Relaxed structures: Li2NbVSe4

In Li2NbVSe4, one Li atom in 8 was replaced by Na or Mg. All runs used one cell of 32 atoms, in which the atoms and the lattice relaxed.

Li2NbVSe4 (P-6m2), relaxed in HSE06 (our DFT code):
{"group": "P-6m2", "cell": {"a": 3.439, "c": 13.44}, "sites": [["Li", "2g", 0, 0, 0.2539], ["Nb", "1a", 0, 0, 0], ["Se", "2h", "1/3", "2/3", 0.1241], ["Se", "2i", "2/3", "1/3", 0.3865], ["V", "1b", 0, 0, 0.5]]}

Li2NbVSe4 (P-6m2), relaxed in PBEsol+D3(BJ)-ATM (our DFT code):
{"group": "P-6m2", "cell": {"a": 3.384, "c": 13.11}, "sites": [["Li", "2g", 0, 0, 0.2544], ["Nb", "1a", 0, 0, 0], ["Se", "2h", "1/3", "2/3", 0.1277], ["Se", "2i", "2/3", "1/3", 0.3835], ["V", "1b", 0, 0, 0.5]]}

Li2NbVSe4 (P-6m2), relaxed in r2SCAN+rVV10 (our DFT code):
{"group": "P-6m2", "cell": {"a": 3.461, "c": 13.376}, "sites": [["Li", "2g", 0, 0, 0.254], ["Nb", "1a", 0, 0, 0], ["Se", "2h", "1/3", "2/3", 0.1252], ["Se", "2i", "2/3", "1/3", 0.3851], ["V", "1b", 0, 0, 0.5]]}

Li2NbVSe4 (P-6m2), relaxed in HSEsol (our DFT code):
{"group": "P-6m2", "cell": {"a": 3.407, "c": 13.353}, "sites": [["Li", "2g", 0, 0, 0.2541], ["Nb", "1a", 0, 0, 0], ["Se", "2h", "1/3", "2/3", 0.1244], ["Se", "2i", "2/3", "1/3", 0.3866], ["V", "1b", 0, 0, 0.5]]}

Li2NbVSe4 (P-6m2), relaxed in optB88-vdW (SIESTA):
{"group": "P-6m2", "cell": {"a": 3.515, "c": 13.534}, "sites": [["Li", "2g", 0, 0, 0.2537], ["Nb", "1a", 0, 0, 0], ["Se", "2h", "1/3", "2/3", 0.3839], ["Se", "2i", "2/3", "1/3", 0.1258], ["V", "1b", 0, 0, 0.5]]}

Na substituting for Li in Li2NbVSe4 (P-6m2), 1 in 8, relaxed in HSE06 (our DFT code):
{"group": "P3m1", "cell": {"a": 6.891, "c": 13.652}, "sites": [["Li", "1a", 0, 0, 0.7462], ["Li", "3d", 0.0002, 0.5001, 0.7461], ["Li", "3d", 0.5001, 0.0002, 0.2534], ["Na", "1a", 0, 0, 0.2552], ["Nb", "1a", 0, 0, 0.9964], ["Nb", "3d", 0.5004, 0.0008, 0.9955], ["Se", "1b", "1/3", "2/3", 0.3909], ["Se", "1b", "1/3", "2/3", 0.6159], ["Se", "1c", "2/3", "1/3", 0.1193], ["Se", "1c", "2/3", "1/3", 0.8733], ["Se", "3d", 0.1665, 0.3329, 0.8739], ["Se", "3d", 0.1689, 0.3378, 0.1171], ["Se", "3d", 0.3329, 0.1664, 0.6159], ["Se", "3d", 0.3388, 0.1694, 0.3933], ["V", "1a", 0, 0, 0.5036], ["V", "3d", 0.0004, 0.5002, 0.5045]]}

Na substituting for Li in Li2NbVSe4 (P-6m2), 1 in 8, relaxed in PBEsol (GPAW):
{"group": "P3m1", "cell": {"a": 6.868, "c": 13.665}, "sites": [["Li", "1a", 0, 0, 0.7464], ["Li", "3d", 0.0002, 0.5001, 0.7462], ["Li", "3d", 0.5001, 0.0002, 0.2534], ["Na", "1a", 0, 0, 0.2548], ["Nb", "1a", 0, 0, 0.9965], ["Nb", "3d", 0.5004, 0.0008, 0.9955], ["Se", "1b", "1/3", "2/3", 0.3905], ["Se", "1b", "1/3", "2/3", 0.6164], ["Se", "1c", "2/3", "1/3", 0.1191], ["Se", "1c", "2/3", "1/3", 0.8734], ["Se", "3d", 0.1664, 0.3328, 0.874], ["Se", "3d", 0.1689, 0.3379, 0.1171], ["Se", "3d", 0.3326, 0.1663, 0.6164], ["Se", "3d", 0.3388, 0.1694, 0.3927], ["V", "1a", 0, 0, 0.5035], ["V", "3d", 0.0005, 0.5002, 0.5045]]}

Na substituting for Li in Li2NbVSe4 (P-6m2), 1 in 8, relaxed in r2SCAN (our DFT code):
{"group": "P3m1", "cell": {"a": 6.966, "c": 13.648}, "sites": [["Li", "1a", 0, 0, 0.7463], ["Li", "3d", 0.0002, 0.5001, 0.7462], ["Li", "3d", 0.5001, 0.0001, 0.2535], ["Na", "1a", 0, 0, 0.255], ["Nb", "1a", 0, 0, 0.9965], ["Nb", "3d", 0.5004, 0.0007, 0.9958], ["Se", "1b", "1/3", "2/3", 0.3897], ["Se", "1b", "1/3", "2/3", 0.6164], ["Se", "1c", "2/3", "1/3", 0.12], ["Se", "1c", "2/3", "1/3", 0.8733], ["Se", "3d", 0.1665, 0.333, 0.8736], ["Se", "3d", 0.1688, 0.3376, 0.1178], ["Se", "3d", 0.333, 0.1665, 0.6166], ["Se", "3d", 0.3385, 0.1693, 0.3921], ["V", "1a", 0, 0, 0.5036], ["V", "3d", 0.0004, 0.5002, 0.5042]]}

Na substituting for Li in Li2NbVSe4 (P-6m2), 1 in 8, relaxed in PBEsol+D3(BJ)-ATM (our DFT code):
{"group": "P3m1", "cell": {"a": 6.779, "c": 13.343}, "sites": [["Li", "1a", 0, 0, 0.7457], ["Li", "3d", 0.0003, 0.5001, 0.7456], ["Li", "3d", 0.5001, 0.0003, 0.2541], ["Na", "1a", 0, 0, 0.2553], ["Nb", "1a", 0, 0, 0.9962], ["Nb", "3d", 0.5005, 0.001, 0.995], ["Se", "1b", "1/3", "2/3", 0.3885], ["Se", "1b", "1/3", "2/3", 0.6192], ["Se", "1c", "2/3", "1/3", 0.1223], ["Se", "1c", "2/3", "1/3", 0.8694], ["Se", "3d", 0.1664, 0.3327, 0.8702], ["Se", "3d", 0.1694, 0.3387, 0.1199], ["Se", "3d", 0.3326, 0.1663, 0.619], ["Se", "3d", 0.3396, 0.1698, 0.391], ["V", "1a", 0, 0, 0.5038], ["V", "3d", 0.0009, 0.5004, 0.505]]}

Na substituting for Li in Li2NbVSe4 (P-6m2), 1 in 8, relaxed in r2SCAN+rVV10 (our DFT code):
{"group": "P3m1", "cell": {"a": 6.936, "c": 13.576}, "sites": [["Li", "1a", 0, 0, 0.7462], ["Li", "3d", 0.0003, 0.5001, 0.746], ["Li", "3d", 0.5001, 0.0001, 0.2536], ["Na", "1a", 0, 0, 0.255], ["Nb", "1a", 0, 0, 0.9965], ["Nb", "3d", 0.5005, 0.0009, 0.9957], ["Se", "1b", "1/3", "2/3", 0.3892], ["Se", "1b", "1/3", "2/3", 0.617], ["Se", "1c", "2/3", "1/3", 0.1208], ["Se", "1c", "2/3", "1/3", 0.8723], ["Se", "3d", 0.1665, 0.333, 0.8729], ["Se", "3d", 0.1689, 0.3377, 0.1185], ["Se", "3d", 0.3329, 0.1664, 0.6172], ["Se", "3d", 0.3386, 0.1693, 0.3916], ["V", "1a", 0, 0, 0.5035], ["V", "3d", 0.0004, 0.5002, 0.5043]]}

Na substituting for Li in Li2NbVSe4 (P-6m2), 1 in 8, relaxed in HSEsol (our DFT code):
{"group": "P3m1", "cell": {"a": 6.826, "c": 13.57}, "sites": [["Li", "1a", 0, 0, 0.7463], ["Li", "3d", 0.0003, 0.5001, 0.7461], ["Li", "3d", 0.5001, 0.0002, 0.2533], ["Na", "1a", 0, 0, 0.2553], ["Nb", "1a", 0, 0, 0.9963], ["Nb", "3d", 0.5002, 0.0004, 0.9954], ["Se", "1b", "1/3", "2/3", 0.3915], ["Se", "1b", "1/3", "2/3", 0.6156], ["Se", "1c", "2/3", "1/3", 0.1193], ["Se", "1c", "2/3", "1/3", 0.8731], ["Se", "3d", 0.1664, 0.3329, 0.8735], ["Se", "3d", 0.1688, 0.3377, 0.1173], ["Se", "3d", 0.3327, 0.1663, 0.6159], ["Se", "3d", 0.3387, 0.1693, 0.3934], ["V", "1a", 0, 0, 0.5036], ["V", "3d", 0.5002, 0.0003, 0.5047]]}

Na substituting for Li in Li2NbVSe4 (P-6m2), 1 in 8, relaxed in optB88-vdW (SIESTA):
{"group": "P3m1", "cell": {"a": 7.044, "c": 13.724}, "sites": [["Li", "1a", 0, 0, 0.7464], ["Li", "3d", 0.0002, 0.5001, 0.7463], ["Li", "3d", 0.5, 0, 0.2533], ["Na", "1a", 0, 0, 0.2548], ["Nb", "1a", 0, 0, 0.9967], ["Nb", "3d", 0.5004, 0.0008, 0.996], ["Se", "1b", "1/3", "2/3", 0.3875], ["Se", "1b", "1/3", "2/3", 0.618], ["Se", "1c", "2/3", "1/3", 0.1217], ["Se", "1c", "2/3", "1/3", 0.8721], ["Se", "3d", 0.1665, 0.3331, 0.8724], ["Se", "3d", 0.1689, 0.3377, 0.1193], ["Se", "3d", 0.3329, 0.1665, 0.6183], ["Se", "3d", 0.3387, 0.1693, 0.3901], ["V", "1a", 0, 0, 0.5035], ["V", "3d", 0.0003, 0.5001, 0.504]]}
